Relaxed structures: TiN

Films of TiN with (10-10) faces were cut to different thicknesses. Each has the bulk's composition, and bare surfaces. The in-plane lattice was held at the bulk's, and all atoms relaxed.

The (10-10) surface of TiN (P63/mmc), 5.0 Å film, relaxed in PBEsol (Quantum ESPRESSO):
8
Lattice="2.9101 0 0 0 5.0653 0 0 0 17.2022" pbc="T T F"
Ti 0 1.266 6.801
N 1.455 0.001 7.31
N 1.455 2.532 7.31
Ti 0 3.799 8.055
Ti 1.455 1.266 9.147
N 0 2.534 9.893
N 0 5.064 9.893
Ti 1.455 3.799 10.401

The (10-10) surface of TiN (P63/mmc), 7.6 Å film, relaxed in PBEsol (Quantum ESPRESSO):
12
Lattice="2.9101 0 0 0 5.0653 0 0 0 19.7236" pbc="T T F"
Ti 0 1.266 6.758
N 1.455 2.538 7.315
N 1.455 5.06 7.315
Ti 0 3.799 8.093
Ti 1.455 1.266 9.055
N 0 0 9.862
N 0 2.533 9.862
Ti 1.455 3.799 10.668
Ti 0 1.266 11.631
N 1.455 0.005 12.409
N 1.455 2.527 12.409
Ti 0 3.799 12.966

The (10-10) surface of TiN (P63/mmc), 10.1 Å film, relaxed in PBEsol (Quantum ESPRESSO):
16
Lattice="2.9101 0 0 0 5.0653 0 0 0 22.2449" pbc="T T F"
Ti 0 1.266 6.755
N 1.455 2.538 7.315
N 1.455 5.06 7.315
Ti 0 3.799 8.095
Ti 1.455 1.266 9.047
N 0 2.539 9.867
N 0 5.059 9.867
Ti 1.455 3.799 10.674
Ti 0 1.266 11.571
N 1.455 0.006 12.378
N 1.455 2.526 12.378
Ti 0 3.799 13.198
Ti 1.455 1.266 14.15
N 0 0.005 14.93
N 0 2.527 14.93
Ti 1.455 3.799 15.49
